Relaxed structures: HfIrIn

One point defect at a time was put into HfIrIn: Ir-on-In antisite; Hf vacancy. The perfect cell has 27 atoms. Its lattice was held, and the atoms relaxed.

HfIrIn (P-62m), relaxed in PBEsol:
{"group": "P-62m", "cell": {"a": 7.658, "c": 3.212}, "sites": [["Hf", "3f", 0, 0.6136, 0], ["In", "3g", 0, 0.2825, 0.5], ["Ir", "1a", 0, 0, 0], ["Ir", "2d", "1/3", "2/3", 0.5]]}

A neutral Ir-on-In antisite in HfIrIn (P-62m), 27-atom cell, relaxed in r2SCAN:
{"group": "Amm2", "cell": {"a": 9.738, "b": 13.319, "c": 7.69}, "sites": [["Hf", "2b", 0.5, 0, 0.379], ["Hf", "4c", 0.1631, 0, 0.4053], ["Hf", "4e", 0.5, 0.1932, 0.8111], ["Hf", "8f", 0.1601, 0.1828, 0.796], ["In", "4c", 0.3388, 0, 0.7167], ["In", "4d", 0, 0.1362, 0.1355], ["In", "8f", 0.3308, 0.1439, 0.1439], ["Ir", "2a", 0, 0, 0.7315], ["Ir", "2b", 0.5, 0, 0.0061], ["Ir", "4c", 0.1792, 0, 0.0009], ["Ir", "4d", 0, 0.1693, 0.4915], ["Ir", "8f", 0.3351, 0.1662, 0.5005]]}

A neutral Ir-on-In antisite in HfIrIn (P-62m), 27-atom cell, relaxed in PBEsol:
{"group": "Amm2", "cell": {"a": 9.636, "b": 13.263, "c": 7.658}, "sites": [["Hf", "2b", 0.5, 0, 0.3783], ["Hf", "4c", 0.1633, 0, 0.4027], ["Hf", "4e", 0.5, 0.1927, 0.8116], ["Hf", "8f", 0.1601, 0.1822, 0.797], ["In", "4c", 0.3384, 0, 0.7155], ["In", "4d", 0, 0.1374, 0.1366], ["In", "8f", 0.3306, 0.1445, 0.1444], ["Ir", "2a", 0, 0, 0.7291], ["Ir", "2b", 0.5, 0, 0.006], ["Ir", "4c", 0.1787, 0, 0.0012], ["Ir", "4d", 0, 0.1689, 0.492], ["Ir", "8f", 0.3351, 0.1663, 0.5004]]}

A neutral Hf vacancy in HfIrIn (P-62m), 27-atom cell, relaxed in r2SCAN:
{"group": "Amm2", "cell": {"a": 9.738, "b": 13.319, "c": 7.69}, "sites": [["Hf", "4c", 0.3327, 0, 0.3884], ["Hf", "4d", 0, 0.195, 0.8072], ["Hf", "8f", 0.331, 0.1932, 0.8091], ["In", "2b", 0.5, 0, 0.7204], ["In", "4c", 0.1611, 0, 0.6929], ["In", "4e", 0.5, 0.14, 0.1397], ["In", "8f", 0.1569, 0.1321, 0.1531], ["Ir", "2a", 0, 0, 0.9683], ["Ir", "4c", 0.3294, 0, 0.0002], ["Ir", "4e", 0.5, 0.1664, 0.4981], ["Ir", "8f", 0.1739, 0.1762, 0.5058]]}

A neutral Hf vacancy in HfIrIn (P-62m), 27-atom cell, relaxed in PBEsol:
{"group": "Amm2", "cell": {"a": 9.636, "b": 13.263, "c": 7.658}, "sites": [["Hf", "4c", 0.3323, 0, 0.3874], ["Hf", "4d", 0, 0.1942, 0.8071], ["Hf", "8f", 0.331, 0.1927, 0.8096], ["In", "2b", 0.5, 0, 0.7189], ["In", "4c", 0.1612, 0, 0.6923], ["In", "4e", 0.5, 0.1404, 0.1403], ["In", "8f", 0.1572, 0.1328, 0.1536], ["Ir", "2a", 0, 0, 0.9694], ["Ir", "4c", 0.3293, 0, 0.9996], ["Ir", "4e", 0.5, 0.1665, 0.4982], ["Ir", "8f", 0.1735, 0.176, 0.5057]]}
